Computed properties of HfZr2Nb2N5 (Immm)

The starting structure is that of ZrN (Fm-3m), with 2/5 of the Zr replaced by Nb and 1/5 of the Zr replaced by Hf in one ordered arrangement.

PBEsol: plane-wave DFT (Quantum ESPRESSO), gave the structure
PET-OMat-S: machine-learned potential, relaxed for itself

Computing times, on virtual CPUs of a shared server
Method | k-points | One run
PBEsol (Quantum ESPRESSO) | 9×9×9 | 2.6 min on 8 CPUs
PET-OMat-S | n/a | under 1 s on 1 CPU
One run is the wall time to compute the 10-atom cell from scratch, at fixed geometry with those k-points, plus any analysis of its bands, orbitals and charges, which differs between methods.

A machine-learned potential finds that this structure, once disturbed, distorts and gains at least 10 meV per atom. The density of states is a broadened average over interpolated bands, and can be 20% or more from the value at the Fermi level itself.

The crystal is orthorhombic (Immm). Its primitive cell in extended XYZ format, in Å:
10
Lattice="0 -3.1478 0 -4.4765 0 0 2.2383 1.5739 -7.9253" pbc="T T T"
N 0 0 0
N 0 0 -6.367
N -2.238 -1.574 -4.677
N 0 0 -3.248
N -2.238 -1.574 -1.559
Zr 0 -1.574 -1.656
Zr -2.238 0 -6.269
Nb 0 -1.574 -4.781
Nb -2.238 0 -3.144
Hf -2.238 0 0

Property | Method and value
Formation energy (eV/atom) | PBEsol gives −1.663, PET-OMat-S gives −1.471
Volume per atom (Å³) | PBEsol gives 11.17, PET-OMat-S gives 11.60
Density of states at E_F (states/eV per atom) | PBEsol gives 0.39

It has no band gap in PBEsol, and the states at the Fermi level are mainly Nb d and Zr d.

At 0 K, PET-OMat-S finds it unstable, with imaginary vibration at the zone centre (down to 126i cm⁻¹).